Computed properties of V4CN3 (Cmmm)

This crystal was derived from Nb4CN3 (Cmmm; itself made from NbN by substitution) by replacing Nb by V.

How was it computed?
Quantum ESPRESSO relaxed the cell in PBE, with PseudoDojo 0.4.1 norm-conserving PBE pseudopotentials, cutoffs of 80 Ry for the orbitals and 320 Ry for the density, and Gaussian smearing of 0.1 eV. A copy was also relaxed with the machine-learned potential MACE-MPA-0 and r2SCAN (VASP).

Computing times, on virtual CPUs of a shared server
Method | k-points | One run
PBE (Quantum ESPRESSO) | 7×7×12 | 2.4 min on 8 CPUs
r2SCAN (VASP) | 7×7×12 | not given
MACE-MPA-0 | n/a | under 1 s on 1 CPU
One run is the wall time to compute the 8-atom cell from scratch, at fixed geometry with those k-points, plus any analysis of its bands, orbitals and charges, which differs between methods.

The density of states is a broadened average over interpolated bands, and can be 20% or more from the value at the Fermi level itself. The formation energy's elemental references include diamond-cubic C.

Where are the atoms?
The crystal is orthorhombic (Cmmm). Its primitive cell in extended XYZ format, in Å:
8
Lattice="0 2.9135 -4.1322 0 2.9135 4.1322 2.925 0 0" pbc="T T T"
C 0 0 0
N 0 2.913 0
N 1.462 1.457 2.066
N 1.462 1.457 -2.066
V 0 2.913 2.131
V 0 2.913 -2.131
V 1.462 1.397 0
V 1.462 4.43 0

What does the calculation predict?
Method | Formation energy (eV/atom) | Volume per atom (Å³) | Bulk modulus (GPa) | Density of states at E_F (states/eV per atom)
PBE | −0.893 | 8.80 | n/a | 0.77
MACE-MPA-0 | −0.906 | 8.70 | 294 | n/a
r2SCAN | −1.026 | 8.77 | n/a | 0.75

It has no band gap in PBE, and the states at the Fermi level are mainly V d. Local-orbital LDA in the program SIESTA disagrees on the formation energy, giving −1.375 eV/atom.

What has been measured?
A sample of this composition has been made, with a cell that fits Fm-3m (Roldán et al., 2014).

What is known of its stability?
At 0 K, PBE in the program VASP finds no imaginary vibration at the zone centre, though MACE-MPA-0 finds it unstable, with imaginary vibration in a supercell of 64 atoms (down to 30i cm⁻¹).